Computed properties of InGaAl5PAs6 (Cm)

InGaAl5PAs6 was built from In2Al5PAs6 (Cm; itself made from AlAs by substitution) by replacing 50% of the In by Ga in an ordered pattern.

Method
PBE: plane-wave DFT (Quantum ESPRESSO), gave the structure
HSE06@PBE: hybrid DFT (GPAW), at the PBE geometry
PET-OMAD-S: machine-learned potential, relaxed for itself

Computing times, on virtual CPUs of a shared server
Method | k-points | One run
PBE (Quantum ESPRESSO) | 7×7×2 | not given
SCAN (GPAW) | 7×7×2 | 14 min on 8 CPUs
HSE06@PBE (GPAW) | 4×4×1 | 4.5 min on 2 CPUs
PET-OMAD-S | n/a | under 1 s on 1 CPU
One run is the wall time to compute the 14-atom cell from scratch, at fixed geometry with those k-points, plus any analysis of its bands, orbitals and charges, which differs between methods.

The formation energy's elemental references include orthorhombic P.

Structure
The crystal is monoclinic (Cm). Its primitive cell in POSCAR format:
InGaAl5PAs6
1.0
6.7537 -2.0377 -0.0011
6.7537 2.0377 -0.0011
-1.2324 0 12.1659
Al P As Ga In
5 1 6 1 1
Direct
0.7152 0.7152 0.8467
0.4319 0.4319 0.7149
0.1436 0.1436 0.5634
0.8516 0.8516 0.437
0.5702 0.5702 0.2954
0.6777 0.6776 0.4649
0.5403 0.5403 0.892
0.2512 0.2512 0.741
0.9672 0.9672 0.609
0.3941 0.394 0.3366
0.0961 0.0961 0.1855
0.8236 0.8236 0.0208
0.0028 0.0028 0.9984
0.2847 0.2847 0.1442

Properties
Band gap (eV): PBE gives 1.12, HSE06@PBE gives 1.85
Formation energy (eV/atom): PBE gives −0.441, PET-OMAD-S gives −0.390
Volume per atom (Å³): PBE gives 23.92, PET-OMAD-S gives 23.15
Bulk modulus (GPa): PET-OMAD-S gives 67

In PBE the gap is direct; the valence edge is mainly As p; the conduction edge is mainly Al s and As s.

Stability
At 0 K, PET-OMAD-S finds no imaginary vibration in a supercell of 56 atoms.